Relaxed structures: Lu2Sn2O7

In Lu2Sn2O7, one Lu atom in 8 was replaced by Cd or La. All runs used one cell of 44 atoms, in which the atoms and the lattice relaxed.

Lu2Sn2O7 (Fd-3m), relaxed in r2SCAN+rVV10:
{"group": "Fd-3m", "origin": 2, "cell": {"a": 10.272}, "sites": [["Lu", "16c", 0, 0, 0], ["O", "8a", 0.125, 0.125, 0.125], ["O", "48f", 0.0905, 0.375, 0.875], ["Sn", "16d", 0, 0, 0.5]]}

Cd substituting for Lu in Lu2Sn2O7 (Fd-3m), 1 in 8, spin-polarized, relaxed in r2SCAN:
{"group": "P2/m", "cell": {"a": 7.285, "b": 7.315, "c": 10.307, "beta": 90.38}, "sites": [["Cd", "1d", 0.5, 0, 0], ["Lu", "1a", 0, 0, 0], ["Lu", "1f", 0, 0.5, 0.5], ["Lu", "1h", 0.5, 0.5, 0.5], ["Lu", "4o", 0.2527, 0.2493, 0.7517], ["O", "2m", 0.2365, 0, 0.1678], ["O", "2m", 0.2437, 0, 0.8719], ["O", "2m", 0.251, 0, 0.589], ["O", "2n", 0.2477, 0.5, 0.3429], ["O", "2n", 0.2491, 0.5, 0.9103], ["O", "2n", 0.2515, 0.5, 0.6256], ["O", "4o", 0.033, 0.2162, 0.3757], ["O", "4o", 0.0343, 0.287, 0.125], ["O", "4o", 0.464, 0.2941, 0.1304], ["O", "4o", 0.4647, 0.2154, 0.376], ["Sn", "1b", 0, 0.5, 0], ["Sn", "1c", 0, 0, 0.5], ["Sn", "1e", 0.5, 0.5, 0], ["Sn", "1g", 0.5, 0, 0.5], ["Sn", "4o", 0.2483, 0.2508, 0.2511]]}

Cd substituting for Lu in Lu2Sn2O7 (Fd-3m), 1 in 8, spin-polarized, relaxed in PBEsol:
{"group": "P2/m", "cell": {"a": 7.276, "b": 7.306, "c": 10.302, "beta": 90.37}, "sites": [["Cd", "1d", 0.5, 0, 0], ["Lu", "1a", 0, 0, 0], ["Lu", "1f", 0, 0.5, 0.5], ["Lu", "1h", 0.5, 0.5, 0.5], ["Lu", "4o", 0.2525, 0.2495, 0.7517], ["O", "2m", 0.2357, 0, 0.1663], ["O", "2m", 0.2438, 0, 0.8719], ["O", "2m", 0.2509, 0, 0.5908], ["O", "2n", 0.2477, 0.5, 0.3448], ["O", "2n", 0.2491, 0.5, 0.9085], ["O", "2n", 0.2514, 0.5, 0.6256], ["O", "4o", 0.0312, 0.218, 0.3757], ["O", "4o", 0.0325, 0.2853, 0.1251], ["O", "4o", 0.4658, 0.293, 0.1307], ["O", "4o", 0.4664, 0.217, 0.376], ["Sn", "1b", 0, 0.5, 0], ["Sn", "1c", 0, 0, 0.5], ["Sn", "1e", 0.5, 0.5, 0], ["Sn", "1g", 0.5, 0, 0.5], ["Sn", "4o", 0.2484, 0.2508, 0.2511]]}

Cd substituting for Lu in Lu2Sn2O7 (Fd-3m), 1 in 8, spin-polarized, relaxed in r2SCAN+rVV10:
{"group": "P2/m", "cell": {"a": 7.266, "b": 7.294, "c": 10.277, "beta": 90.37}, "sites": [["Cd", "1d", 0.5, 0, 0], ["Lu", "1a", 0, 0, 0], ["Lu", "1f", 0, 0.5, 0.5], ["Lu", "1h", 0.5, 0.5, 0.5], ["Lu", "4o", 0.2522, 0.2492, 0.7515], ["O", "2m", 0.2368, 0, 0.1673], ["O", "2m", 0.2438, 0, 0.8719], ["O", "2m", 0.251, 0, 0.5893], ["O", "2n", 0.2478, 0.5, 0.3431], ["O", "2n", 0.2491, 0.5, 0.9099], ["O", "2n", 0.2514, 0.5, 0.6256], ["O", "4o", 0.0327, 0.2165, 0.3756], ["O", "4o", 0.034, 0.2866, 0.125], ["O", "4o", 0.4643, 0.2936, 0.1303], ["O", "4o", 0.4651, 0.2157, 0.376], ["Sn", "1b", 0, 0.5, 0], ["Sn", "1c", 0, 0, 0.5], ["Sn", "1e", 0.5, 0.5, 0], ["Sn", "1g", 0.5, 0, 0.5], ["Sn", "4o", 0.2483, 0.2508, 0.2511]]}

La substituting for Lu in Lu2Sn2O7 (Fd-3m), 1 in 8, relaxed in r2SCAN:
{"group": "P2/m", "cell": {"a": 7.317, "b": 7.328, "c": 10.354, "beta": 90.11}, "sites": [["La", "1d", 0.5, 0, 0], ["Lu", "1a", 0, 0, 0], ["Lu", "1f", 0, 0.5, 0.5], ["Lu", "1h", 0.5, 0.5, 0.5], ["Lu", "4o", 0.2455, 0.2519, 0.7471], ["O", "2m", 0.2348, 0, 0.8663], ["O", "2m", 0.2405, 0, 0.1669], ["O", "2m", 0.2499, 0, 0.587], ["O", "2n", 0.2482, 0.5, 0.3441], ["O", "2n", 0.2493, 0.5, 0.9097], ["O", "2n", 0.2498, 0.5, 0.624], ["O", "4o", 0.0322, 0.2162, 0.3754], ["O", "4o", 0.0378, 0.2874, 0.125], ["O", "4o", 0.4636, 0.2932, 0.1296], ["O", "4o", 0.4653, 0.2147, 0.3754], ["Sn", "1b", 0, 0.5, 0], ["Sn", "1c", 0, 0, 0.5], ["Sn", "1e", 0.5, 0.5, 0], ["Sn", "1g", 0.5, 0, 0.5], ["Sn", "4o", 0.2488, 0.252, 0.2525]]}

La substituting for Lu in Lu2Sn2O7 (Fd-3m), 1 in 8, relaxed in PBEsol:
{"group": "P2/m", "cell": {"a": 7.307, "b": 7.318, "c": 10.341, "beta": 90.11}, "sites": [["La", "1d", 0.5, 0, 0], ["Lu", "1a", 0, 0, 0], ["Lu", "1f", 0, 0.5, 0.5], ["Lu", "1h", 0.5, 0.5, 0.5], ["Lu", "4o", 0.246, 0.2518, 0.7473], ["O", "2m", 0.2358, 0, 0.8668], ["O", "2m", 0.2406, 0, 0.1649], ["O", "2m", 0.25, 0, 0.589], ["O", "2n", 0.2485, 0.5, 0.3456], ["O", "2n", 0.2493, 0.5, 0.9081], ["O", "2n", 0.2498, 0.5, 0.624], ["O", "4o", 0.0307, 0.2178, 0.3754], ["O", "4o", 0.036, 0.2856, 0.125], ["O", "4o", 0.4657, 0.2913, 0.1297], ["O", "4o", 0.467, 0.2164, 0.3754], ["Sn", "1b", 0, 0.5, 0], ["Sn", "1c", 0, 0, 0.5], ["Sn", "1e", 0.5, 0.5, 0], ["Sn", "1g", 0.5, 0, 0.5], ["Sn", "4o", 0.2488, 0.252, 0.2524]]}

La substituting for Lu in Lu2Sn2O7 (Fd-3m), 1 in 8, relaxed in r2SCAN+rVV10:
{"group": "P2/m", "cell": {"a": 7.296, "b": 7.308, "c": 10.326, "beta": 90.12}, "sites": [["La", "1d", 0.5, 0, 0], ["Lu", "1a", 0, 0, 0], ["Lu", "1f", 0, 0.5, 0.5], ["Lu", "1h", 0.5, 0.5, 0.5], ["Lu", "4o", 0.2459, 0.2519, 0.7471], ["O", "2m", 0.2349, 0, 0.8662], ["O", "2m", 0.2404, 0, 0.1667], ["O", "2m", 0.25, 0, 0.5873], ["O", "2n", 0.2483, 0.5, 0.3444], ["O", "2n", 0.2493, 0.5, 0.9094], ["O", "2n", 0.2498, 0.5, 0.6239], ["O", "4o", 0.0319, 0.2165, 0.3755], ["O", "4o", 0.0375, 0.2871, 0.125], ["O", "4o", 0.464, 0.293, 0.1298], ["O", "4o", 0.4657, 0.215, 0.3754], ["Sn", "1b", 0, 0.5, 0], ["Sn", "1c", 0, 0, 0.5], ["Sn", "1e", 0.5, 0.5, 0], ["Sn", "1g", 0.5, 0, 0.5], ["Sn", "4o", 0.2487, 0.2521, 0.2525]]}
